Relaxed structures: In2Al5P5As2

One point defect at a time was put into In2Al5P5As2: Al vacancy (site 5 of 5); As vacancy (site 2 of 2); P interstitial. The perfect cell has 42 atoms. Its lattice was held, and the atoms relaxed.

A neutral Al vacancy (site 5 of 5) in In2Al5P5As2 (R3m), 42-atom cell, spin-polarized, relaxed in r2SCAN (VASP):
41
Lattice="-5.9927 3.4599 0 5.9927 3.4599 0 -1.9976 -1.1533 -22.8837" pbc="T T T"
P -3.995 2.307 -20.63
P 0 2.306 -20.63
P 3.995 2.306 -20.634
In -0.001 -0.001 -19.654
In -1.998 3.461 -19.654
In 1.999 3.459 -19.654
P -0.004 -0.002 -17.125
P -1.997 3.463 -17.126
P 2.001 3.458 -17.126
In -1.998 1.15 -16.118
In 2 1.155 -16.121
In -0.003 4.614 -16.118
P 1.901 1.098 -13.61
P -1.998 1.254 -13.607
P 0.087 4.563 -13.607
Al -3.995 2.303 -12.858
Al -0.003 2.309 -12.858
P -3.995 2.307 -10.493
P 0 2.307 -10.493
P 3.995 2.307 -10.464
Al 0.001 0 -9.798
Al -1.997 3.459 -9.797
Al 1.997 3.46 -9.797
P -0.003 -0.001 -7.409
P -1.997 3.465 -7.408
P 2.002 3.458 -7.408
Al -1.996 1.153 -6.682
Al 1.999 1.154 -6.682
Al 0.001 4.614 -6.682
As -1.996 1.155 -4.218
As 1.997 1.153 -4.218
As 0.002 4.613 -4.218
Al -3.994 2.307 -3.39
Al 0.001 2.307 -3.39
Al 3.996 2.307 -3.394
As -3.994 2.306 -0.93
As 0 2.307 -0.93
As 3.995 2.306 -0.933
Al 0 0 -0.106
Al -1.997 3.46 -0.102
Al 1.998 3.46 -0.102

A neutral Al vacancy (site 5 of 5) in In2Al5P5As2 (R3m), 42-atom cell, spin-polarized, relaxed in PBEsol (VASP) (doubtful):
41
Lattice="-5.9875 3.4569 0 5.9875 3.4569 0 -1.9958 -1.1523 -22.8426" pbc="T T T"
P -3.993 2.305 -20.555
P 0 2.303 -20.555
P 3.99 2.303 -20.554
In -0.001 0 -19.571
In -1.997 3.454 -19.571
In 1.993 3.457 -19.571
P -0.007 -0.004 -17.044
P -1.998 3.458 -17.043
P 1.996 3.455 -17.043
In -1.998 1.143 -16.013
In 1.999 1.154 -16.017
In -0.01 4.612 -16.013
P 1.989 1.148 -13.512
P -1.997 1.155 -13.507
P 0.002 4.607 -13.507
Al -3.992 2.304 -12.859
Al -0.001 2.304 -12.859
P 3.995 2.307 -10.663
P -3.989 2.306 -10.487
P 0.003 2.306 -10.487
Al -0.028 -0.016 -9.855
Al 2.03 3.441 -9.856
Al -1.993 3.495 -9.856
P -0.011 -0.006 -7.446
P -1.993 3.473 -7.447
P 2.011 3.451 -7.447
Al -1.994 1.158 -6.723
Al 1.995 1.152 -6.723
Al 0.006 4.608 -6.723
As -1.995 1.158 -4.241
As 1.992 1.15 -4.241
As 0.005 4.607 -4.241
Al -3.991 2.305 -3.394
Al 0.001 2.305 -3.394
Al 3.992 2.305 -3.407
As -3.992 2.304 -0.92
As 0 2.304 -0.92
As 3.991 2.304 -0.93
Al -0.002 -0.001 -0.077
Al -1.996 3.458 -0.078
Al 1.996 3.456 -0.078

A neutral As vacancy (site 2 of 2) in In2Al5P5As2 (R3m), 42-atom cell, spin-polarized, relaxed in r2SCAN (VASP):
41
Lattice="-5.9927 3.4599 0 5.9927 3.4599 0 -1.9976 -1.1533 -22.8837" pbc="T T T"
P -3.972 2.34 -20.697
P 0.024 2.32 -20.687
P -1.957 5.77 -20.697
In 0.023 0.016 -19.698
In -1.972 3.472 -19.698
In 2.031 3.479 -19.733
P 2.004 3.464 -17.167
P 0 0.003 -17.143
P -1.995 3.458 -17.143
In -2.001 1.151 -16.158
In 1.999 1.16 -16.172
In 0.006 4.611 -16.172
P -2.02 1.141 -13.576
P 1.978 1.144 -13.592
P -0.017 4.601 -13.592
Al -4.022 2.3 -12.836
Al -0.02 2.295 -12.838
Al -2.017 5.747 -12.836
P -4.044 2.298 -10.444
P -0.026 2.292 -10.448
P -2.029 5.728 -10.444
Al -0.063 -0.005 -9.674
Al -2.034 3.408 -9.674
Al 1.983 3.451 -9.703
P -0.09 -0.008 -7.278
P -2.049 3.386 -7.278
P 1.963 3.44 -7.322
Al 1.946 1.129 -6.619
Al -0.047 4.581 -6.619
Al -2.091 1.099 -6.361
As 2.022 1.185 -4.189
As 0.04 4.618 -4.189
Al -3.773 2.235 -3.56
Al 4.044 2.535 -3.56
Al -0.089 2.255 -3.428
As -3.917 2.311 -1.062
As 4.038 2.372 -1.062
As 0.025 2.321 -0.973
Al -5.938 3.465 -0.185
Al -1.966 3.504 -0.185
Al 2.05 3.49 -0.17

A neutral As vacancy (site 2 of 2) in In2Al5P5As2 (R3m), 42-atom cell, spin-polarized, relaxed in PBEsol (VASP) (doubtful: it relaxed to a cell whose proportions differ from the given one's by over 8%):
41
Lattice="-5.9875 3.4569 0 5.9875 3.4569 0 -1.9958 -1.1523 -22.8426" pbc="T T T"
P -3.972 2.34 -20.65
P -1.955 5.761 -20.65
P 0.019 2.316 -20.642
In 0.02 0.015 -19.653
In -1.973 3.467 -19.653
In 2.027 3.475 -19.7
P -0.002 0.003 -17.108
P -1.994 3.453 -17.108
P 2.002 3.461 -17.14
In -2.003 1.148 -16.127
In 1.996 1.161 -16.146
In 0.007 4.605 -16.146
P -2.019 1.139 -13.555
P 1.976 1.144 -13.576
P -0.017 4.596 -13.576
Al -4.02 2.299 -12.817
Al -0.019 2.294 -12.82
Al -2.015 5.74 -12.817
P -4.046 2.298 -10.423
P -0.025 2.29 -10.427
P -2.028 5.718 -10.423
Al -0.068 -0.004 -9.653
Al -2.033 3.4 -9.653
Al 1.984 3.45 -9.687
P -0.101 -0.007 -7.254
P -2.052 3.373 -7.254
P 1.963 3.438 -7.305
Al 1.939 1.127 -6.607
Al -0.05 4.572 -6.607
Al -2.095 1.095 -6.32
As 2.023 1.198 -4.172
As 0.053 4.61 -4.172
Al -3.719 2.224 -3.578
Al 4.058 2.581 -3.578
Al -0.128 2.231 -3.434
As -3.909 2.311 -1.076
As 4.038 2.373 -1.076
As 0.025 2.319 -0.973
Al -5.93 3.46 -0.183
Al -1.965 3.505 -0.183
Al 2.054 3.49 -0.171

A neutral P interstitial in In2Al5P5As2 (R3m), 42-atom cell, relaxed in r2SCAN (VASP):
43
Lattice="-5.9927 3.4599 0 5.9927 3.4599 0 -1.9976 -1.1533 -22.8837" pbc="T T T"
P -0.114 2.246 -20.661
P -4.048 2.283 -20.638
P 3.952 2.281 -20.632
In 1.889 3.402 -19.79
In -2.07 3.447 -19.656
In -6.038 3.419 -19.649
P 1.752 3.307 -17.281
P -6.076 3.344 -17.11
P -2.117 3.39 -17.125
In -2.217 0.979 -16.459
In 1.886 1.092 -16.127
In -0.105 4.497 -16.092
P -2.511 0.629 -13.922
P -1.56 2.504 -13.83
P 2.044 1.268 -13.562
P 0.244 4.875 -13.56
Al -3.832 2.515 -12.801
Al -1.879 5.618 -12.781
Al 0.376 2.67 -12.638
P -3.78 2.345 -10.444
P -1.811 5.807 -10.43
P 0.215 2.374 -10.336
Al -5.788 3.49 -9.719
Al -1.811 3.512 -9.678
Al 2.206 3.513 -9.662
P -5.851 3.491 -7.351
P -1.86 3.495 -7.321
P 2.15 3.502 -7.31
Al -1.855 1.187 -6.603
Al -3.863 4.645 -6.608
Al 0.134 4.649 -6.608
As -1.922 1.162 -4.166
As -3.924 4.623 -4.165
As 0.073 4.625 -4.166
Al 0.064 2.314 -3.354
Al -3.928 2.314 -3.349
Al -1.931 5.775 -3.348
As -3.99 2.287 -0.907
As -0.01 2.285 -0.92
As -1.995 5.756 -0.906
Al -2.003 3.449 -0.095
Al 1.976 3.431 -0.109
Al 0.004 6.901 -0.091

A neutral P interstitial in In2Al5P5As2 (R3m), 42-atom cell, relaxed in PBEsol (VASP) (doubtful: it relaxed to a cell whose proportions differ from the given one's by over 8%):
43
Lattice="-5.9875 3.4569 0 5.9875 3.4569 0 -1.9958 -1.1523 -22.8426" pbc="T T T"
P -0.127 2.239 -20.606
P -4.051 2.28 -20.581
P -2.042 5.727 -20.573
In 1.881 3.394 -19.756
In -6.039 3.414 -19.6
In -2.076 3.438 -19.597
P 1.75 3.292 -17.254
P -6.072 3.334 -17.071
P -2.111 3.37 -17.073
In -2.219 0.961 -16.416
In -4.103 4.54 -16.103
In -0.098 4.484 -16.07
P -2.524 0.662 -13.887
P -1.565 2.568 -13.836
P 2.045 1.296 -13.558
P 0.264 4.892 -13.56
Al -3.818 2.543 -12.773
Al -1.864 5.61 -12.777
Al 0.379 2.694 -12.622
P -3.775 2.338 -10.424
P -1.806 5.796 -10.423
P 0.213 2.364 -10.32
Al -5.782 3.479 -9.713
Al -1.807 3.506 -9.672
Al 2.207 3.501 -9.659
P -5.845 3.486 -7.345
P -1.856 3.49 -7.314
P 2.151 3.497 -7.305
Al -1.85 1.184 -6.602
Al -3.858 4.639 -6.607
Al 0.137 4.642 -6.608
As -1.921 1.158 -4.162
As -3.92 4.616 -4.162
As 0.074 4.618 -4.163
Al -3.923 2.309 -3.341
Al 0.064 2.309 -3.346
Al -1.929 5.766 -3.339
As -3.989 2.28 -0.896
As -0.016 2.276 -0.909
As -1.996 5.747 -0.894
Al -2.004 3.442 -0.08
Al 1.969 3.422 -0.097
Al 0.002 6.888 -0.075
